Crystal record: Y3Ni2Ag (P4/mmm)

This crystal was derived from Y3Ni2Cu (P4/mmm) by replacing Cu by Ag.

We optimised the atoms and lattice with plane-wave r2SCAN in our DFT code, keeping the symmetry. For comparison we relaxed it with the hybrid HSE06 (our DFT code), PBEsol (our DFT code) and the machine-learned potential PET-OMat-S.

Computing times, on virtual CPUs of a shared AMD EPYC server
Method | k-points | One run
r2SCAN (our DFT code) | 11×11×4 | 36 s on 1 CPU
PBEsol (our DFT code) | 11×11×4 | 32 s on 1 CPU
SCAN (VASP) | 11×11×4 | not given
TASK (VASP) | 11×11×4 | not given
HSE06 (our DFT code) | 9×9×3 | 33 s on 4 CPUs
PET-OMat-S | n/a | under 1 s on 1 CPU
PBEsol+DMFT (w2dynamics) | 12×12×4 | not given
One run is the wall time to compute the 6-atom cell from scratch, at fixed geometry with those k-points, plus any analysis of its bands, orbitals and charges, which differs between methods. DMFT's k-points and times are for primitive cells, which can have fewer atoms, and one run covers its bands and all the iterations of its loop.

The properties listed below are for a state with no moment on Ni. HSE06 tends to make a metal's bands too wide and its moments too large, so a GGA is often nearer to measurement. The density of states is a broadened average over interpolated bands, and can be 20% or more from the value at the Fermi level itself.

The crystal is tetragonal, P4/mmm (No. 123), with a = 3.429 Å, c = 10.541 Å. Its sites are Ni 2h (1/2, 1/2, 0.1593); Ag 1d (1/2, 1/2, 1/2); Y 1a (0, 0, 0), 2g (0, 0, 0.3127).

At 0 K, r2SCAN finds no imaginary vibration at the zone centre.

Formation energy (eV/atom): r2SCAN gives −0.330, HSE06 gives −0.357, PBEsol gives −0.347, PET-OMat-S gives −0.375
Volume per atom (Å³): r2SCAN gives 20.66, HSE06 gives 20.80, PBEsol gives 19.99, PET-OMat-S gives 20.83
Bulk modulus (GPa): HSE06 gives 78, PBEsol gives 86, PET-OMat-S gives 76
Density of states at E_F (states/eV per atom): r2SCAN gives 0.71, HSE06 gives 0.53, PBEsol gives 0.75
Shear modulus (GPa): HSE06 gives 36, PBEsol gives 36, PET-OMat-S gives 31
Debye temperature from elasticity (K): HSE06 gives 284, PBEsol gives 282, PET-OMat-S gives 264
Highest phonon at Γ (cm⁻¹): r2SCAN gives 182, PBEsol gives 183, PET-OMat-S gives 172

It has no band gap in r2SCAN, and the states at the Fermi level are mainly Y d and Ni d. It has none in HSE06 either. Dynamical mean-field theory (PBEsol+DMFT in w2dynamics; U = 8.5 eV and J = 0.93 eV on Ni d) describes the paramagnet at 600 K. Such results depend on U and J. The paramagnet is a Fermi liquid. It has a mass enhancement of 1.1 and no large unscreened d moment.